Relaxed structures: Pb4Sn3Se2Te5

One point defect at a time was put into Pb4Sn3Se2Te5: Sn vacancy (site 3 of 3); Te vacancy (site 3 of 5); Te vacancy (site 5 of 5). The perfect cell has 42 atoms. Its lattice was held, and the atoms relaxed.

Pb4Sn3Se2Te5 (Cm), relaxed in PBEsol (our DFT code):
{"group": "Cm", "cell": {"a": 7.688, "b": 4.438, "c": 25.498, "beta": 95.8}, "sites": [["Pb", "2a", 0.1432, 0.5, 0.9285], ["Pb", "2a", 0.2144, 0, 0.6443], ["Pb", "2a", 0.4257, 0.5, 0.7769], ["Pb", "2a", 0.4969, 0, 0.4925], ["Se", "2a", 0.0701, 0.5, 0.7102], ["Se", "2a", 0.1415, 0, 0.425], ["Sn", "2a", 0.0733, 0, 0.2198], ["Sn", "2a", 0.2875, 0.5, 0.3637], ["Sn", "2a", 0.3591, 0, 0.0762], ["Te", "2a", 0.0018, 0, 0.0044], ["Te", "2a", 0.216, 0.5, 0.1473], ["Te", "2a", 0.2842, 0, 0.8526], ["Te", "2a", 0.3558, 0.5, 0.5677], ["Te", "2a", 0.4305, 0, 0.2909]]}

A neutral Sn vacancy (site 3 of 3) in Pb4Sn3Se2Te5 (Cm), 42-atom cell, relaxed in PBEsol (our DFT code):
41
Lattice="6.6579 -3.844 -0.002 6.6572 3.8427 -0.001 -2.225 1.2846 25.3685" pbc="T T T"
Pb 2.234 -1.29 1.791
Pb 6.666 -1.287 1.803
Pb 4.447 2.557 1.804
Te 4.444 -2.566 3.708
Te 2.226 1.281 3.702
Te 6.661 1.274 3.701
Pb 0 0 5.68
Pb 4.446 -0.003 5.685
Pb 8.883 -0.006 5.684
Se 2.214 -1.278 7.339
Se 6.665 -1.288 7.331
Se 4.447 2.559 7.332
Pb 4.435 -2.561 9.089
Pb 2.204 1.278 9.092
Pb 6.653 1.295 9.091
Te -0.005 0.003 10.902
Te 4.438 0.001 11.023
Te 8.876 -0.001 11.022
Pb 2.169 -1.252 12.992
Pb 6.645 -1.306 12.98
Pb 4.453 2.585 12.981
Se 4.284 -2.473 14.631
Se 6.658 1.128 14.612
Se 2.351 1.356 14.613
Sn 4.419 0.004 16.156
Sn 8.864 0.013 16.155
Te 2.24 -1.293 18.002
Te 6.628 -1.271 18.011
Te 4.414 2.582 18.012
Sn 4.391 -2.535 19.701
Sn 6.65 1.242 19.704
Sn 2.249 1.306 19.705
Te -0.007 0.004 21.617
Te 4.437 0.008 21.597
Te 8.869 -0.004 21.596
Sn 2.208 -1.275 23.392
Sn 6.654 -1.316 23.371
Sn 4.466 2.582 23.372
Te -2.207 1.274 25.223
Te 2.209 1.285 25.199
Te 6.649 1.287 25.198

A neutral Sn vacancy (site 3 of 3) in Pb4Sn3Se2Te5 (Cm), 42-atom cell, relaxed in LDA (CP2K):
41
Lattice="6.5843 -3.8014 0.0074 6.5868 3.8058 0.0037 -2.1735 1.2549 25.1397" pbc="T T T"
Pb 2.208 -1.275 1.814
Pb 6.592 -1.27 1.84
Pb 4.399 2.533 1.837
Te 4.392 -2.536 3.71
Te 2.206 1.268 3.701
Te 6.592 1.261 3.704
Pb 0.001 -0.001 5.643
Pb 4.402 -0.003 5.652
Pb 8.791 -0.005 5.656
Se 2.194 -1.267 7.272
Se 6.6 -1.275 7.266
Se 4.406 2.529 7.262
Pb 4.405 -2.543 8.993
Pb 2.177 1.252 8.991
Pb 6.591 1.295 8.995
Te 0.003 -0.002 10.77
Te 4.402 -0.005 10.883
Te 8.793 -0.004 10.887
Pb 2.177 -1.257 12.827
Pb 6.591 -1.271 12.823
Pb 4.398 2.535 12.819
Se 4.254 -2.456 14.433
Se 6.604 1.113 14.429
Se 2.341 1.331 14.425
Sn 4.389 -0.011 15.97
Sn 8.791 0.01 15.974
Te 2.239 -1.293 17.846
Te 6.582 -1.269 17.847
Te 4.392 2.541 17.843
Sn 4.36 -2.517 19.533
Sn 6.597 1.202 19.539
Sn 2.261 1.293 19.535
Te 4.411 -0.006 21.439
Te 8.798 -0.012 21.443
Te 0.021 -0.012 21.454
Sn 2.198 -1.269 23.23
Sn 6.606 -1.322 23.215
Sn 4.45 2.547 23.211
Te 2.213 1.261 25.041
Te 6.601 1.258 25.045
Te -2.158 1.246 25.052

A neutral Te vacancy (site 3 of 5) in Pb4Sn3Se2Te5 (Cm), 42-atom cell, relaxed in PBEsol (our DFT code):
41
Lattice="6.6579 -3.844 -0.002 6.6572 3.8427 -0.001 -2.225 1.2846 25.3685" pbc="T T T"
Pb 2.197 -1.269 1.787
Pb 6.671 -1.266 1.778
Pb 4.431 2.542 1.779
Te 4.437 -2.562 3.683
Te 2.218 1.284 3.713
Te 6.654 1.28 3.712
Pb -0.014 0.008 5.647
Pb 4.43 -0.007 5.644
Pb 8.878 0.01 5.643
Se 2.219 -1.281 7.347
Se 6.659 -1.28 7.341
Se 4.437 2.56 7.342
Pb 4.435 -2.56 9.039
Pb 2.215 1.292 9.034
Pb 6.646 1.279 9.033
Te 0.033 -0.019 10.991
Te 4.409 -0.017 10.993
Te 8.877 0.033 10.992
Pb 2.213 -1.278 12.907
Pb 6.654 -1.283 12.921
Pb 4.438 2.565 12.922
Se 4.514 -2.606 14.663
Se 6.579 1.225 14.652
Se 2.228 1.376 14.653
Sn 8.876 -0.163 16.253
Sn -0.151 0.087 16.269
Sn 4.579 0.081 16.254
Te 6.657 -1.283 18.084
Te 4.439 2.563 18.085
Sn 4.135 -2.387 19.743
Sn 2.205 0.88 19.725
Sn 6.997 1.493 19.724
Te 8.864 -0.086 21.546
Te 4.506 0.053 21.547
Te -0.08 0.046 21.553
Sn 2.23 -1.288 23.246
Sn 6.649 -1.266 23.46
Sn 4.42 2.562 23.461
Te 4.416 -2.55 25.191
Te 2.205 1.264 25.194
Te 6.665 1.301 25.193

A neutral Te vacancy (site 3 of 5) in Pb4Sn3Se2Te5 (Cm), 42-atom cell, relaxed in LDA (CP2K):
41
Lattice="6.5843 -3.8014 0.0074 6.5868 3.8058 0.0037 -2.1735 1.2549 25.1397" pbc="T T T"
Pb 2.172 -1.254 1.828
Pb 6.606 -1.249 1.825
Pb 4.388 2.511 1.821
Te 4.396 -2.538 3.694
Te 2.204 1.266 3.719
Te 6.592 1.264 3.723
Pb -0.015 0.009 5.618
Pb 4.388 -0.009 5.62
Pb 8.789 0.01 5.624
Se 2.208 -1.275 7.283
Se 6.595 -1.272 7.281
Se 4.401 2.531 7.277
Pb 4.386 -2.532 8.948
Pb 2.195 1.273 8.936
Pb 6.582 1.268 8.94
Te 0.047 -0.027 10.852
Te 4.372 -0.021 10.862
Te 8.791 0.03 10.866
Pb 2.192 -1.266 12.725
Pb 6.588 -1.27 12.772
Pb 4.397 2.537 12.768
Se 4.488 -2.591 14.471
Se 6.507 1.192 14.458
Se 2.223 1.376 14.454
Sn 8.792 -0.155 16.07
Sn -0.133 0.077 16.062
Sn 4.533 0.071 16.067
Te 6.602 -1.287 17.892
Te 4.418 2.533 17.888
Sn 4.079 -2.355 19.56
Sn 2.21 0.852 19.554
Sn 6.954 1.466 19.558
Te 8.799 -0.082 21.396
Te -0.033 0.019 21.392
Te 4.473 0.028 21.392
Sn 2.229 -1.287 23.085
Sn 6.605 -1.269 23.312
Sn 4.404 2.522 23.308
Te 4.405 -2.543 25.041
Te 2.216 1.239 25.041
Te 6.622 1.268 25.044

A neutral Te vacancy (site 5 of 5) in Pb4Sn3Se2Te5 (Cm), 42-atom cell, relaxed in PBEsol (our DFT code):
41
Lattice="6.6579 -3.844 -0.002 6.6572 3.8427 -0.001 -2.225 1.2846 25.3685" pbc="T T T"
Pb 2.502 -1.445 1.916
Pb 6.368 -1.446 1.907
Pb 11.093 -0.949 1.906
Te 2.212 1.277 3.629
Te 6.658 1.289 3.628
Pb 0.088 -0.051 5.586
Pb 8.798 -0.046 5.575
Pb 4.438 0.09 5.576
Se 2.176 -1.256 7.236
Se 6.705 -1.246 7.252
Se 4.431 2.502 7.253
Pb 4.444 -2.566 8.995
Pb 2.219 1.281 9.005
Pb 6.657 1.28 9.004
Te -0.029 0.017 10.911
Te 4.44 -0.021 10.91
Te 8.895 0.008 10.909
Pb 2.215 -1.279 12.875
Pb 6.666 -1.276 12.885
Pb 4.437 2.552 12.886
Se 4.428 -2.556 14.553
Se 2.216 1.278 14.563
Se 6.658 1.285 14.562
Sn 0.007 -0.004 16.17
Sn 4.427 -0.011 16.168
Sn 8.88 0.014 16.167
Te 2.212 -1.277 18.007
Te 6.656 -1.275 17.986
Te 4.431 2.56 17.987
Sn 4.452 -2.57 19.836
Sn 2.216 1.304 19.846
Sn 6.636 1.271 19.845
Te 0.001 0 21.667
Te 4.421 -0.006 21.662
Te 8.873 0.018 21.661
Sn 6.653 -1.276 23.452
Sn 4.431 2.563 23.453
Sn 2.205 -1.273 23.623
Te -2.161 1.248 25.318
Te 6.58 1.244 25.315
Te 2.212 1.366 25.316

A neutral Te vacancy (site 5 of 5) in Pb4Sn3Se2Te5 (Cm), 42-atom cell, relaxed in LDA (CP2K):
41
Lattice="6.5843 -3.8014 0.0074 6.5868 3.8058 0.0037 -2.1735 1.2549 25.1397" pbc="T T T"
Pb 2.506 -1.447 1.966
Pb 6.271 -1.442 1.955
Pb 10.971 -0.905 1.958
Te 2.188 1.26 3.619
Te 6.589 1.281 3.623
Pb 0.105 -0.061 5.569
Pb 8.702 -0.049 5.563
Pb 4.396 0.095 5.559
Se 2.156 -1.245 7.174
Se 6.646 -1.227 7.195
Se 4.389 2.465 7.191
Pb 4.41 -2.546 8.934
Pb 2.21 1.261 8.915
Pb 6.599 1.261 8.918
Te -0.018 0.01 10.781
Te 4.403 -0.025 10.784
Te 8.81 0.005 10.788
Pb 2.212 -1.277 12.731
Pb 6.61 -1.272 12.746
Pb 4.409 2.519 12.742
Se 4.391 -2.535 14.368
Se 2.207 1.257 14.373
Se 6.602 1.266 14.376
Sn 0.031 -0.018 15.995
Sn 4.399 -0.021 15.998
Sn 8.805 0.007 16.002
Te 2.205 -1.273 17.819
Te 6.6 -1.269 17.801
Te 4.401 2.526 17.797
Sn 4.429 -2.557 19.672
Sn 6.583 1.246 19.68
Sn 2.214 1.283 19.676
Te 0.016 -0.009 21.477
Te 4.396 -0.014 21.477
Te 8.797 0.005 21.48
Sn 6.603 -1.272 23.289
Sn 4.406 2.525 23.285
Sn 2.203 -1.272 23.471
Te -2.125 1.227 25.127
Te 6.539 1.225 25.137
Te 2.211 1.331 25.133
